Relaxed structures: W2C

In W2C, one C atom in 9 (site 2 of 2) was replaced by B, N or P. All runs used one cell of 27 atoms, in which the atoms and the lattice relaxed.

B substituting for C (site 2 of 2) in W2C (P-31m), 1 in 9, relaxed in PBE (VASP):
{"group": "R32", "cell": {"a": 9.11, "c": 14.329}, "sites": [["B", "3b", 0, 0, 0.5], ["C", "6c", 0, 0, 0.1672], ["C", "9d", 0, 0.3339, 0], ["C", "9e", 0, 0.6659, 0.5], ["W", "18f", 0.1087, 0.8847, 0.586], ["W", "18f", 0.1097, 0.222, 0.9173], ["W", "18f", 0.1108, 0.5556, 0.9179]]}

N substituting for C (site 2 of 2) in W2C (P-31m), 1 in 9, relaxed in PBE (VASP):
{"group": "R32", "cell": {"a": 9.082, "c": 14.343}, "sites": [["C", "6c", 0, 0, 0.1669], ["C", "9d", 0, 0.3326, 0], ["C", "9e", 0, 0.6669, 0.5], ["N", "3b", 0, 0, 0.5], ["W", "18f", 0.1079, 0.225, 0.5833], ["W", "18f", 0.1104, 0.5551, 0.5839], ["W", "18f", 0.1105, 0.555, 0.9173]]}

P substituting for C (site 2 of 2) in W2C (P-31m), 1 in 9, relaxed in PBE (VASP):
{"group": "R32", "cell": {"a": 9.21, "c": 14.403}, "sites": [["C", "6c", 0, 0, 0.1702], ["C", "9d", 0, 0.3349, 0], ["C", "9e", 0, 0.6605, 0.5], ["P", "3b", 0, 0, 0.5], ["W", "18f", 0.0922, 0.554, 0.2565], ["W", "18f", 0.1051, 0.2206, 0.915], ["W", "18f", 0.1097, 0.8873, 0.2515]]}
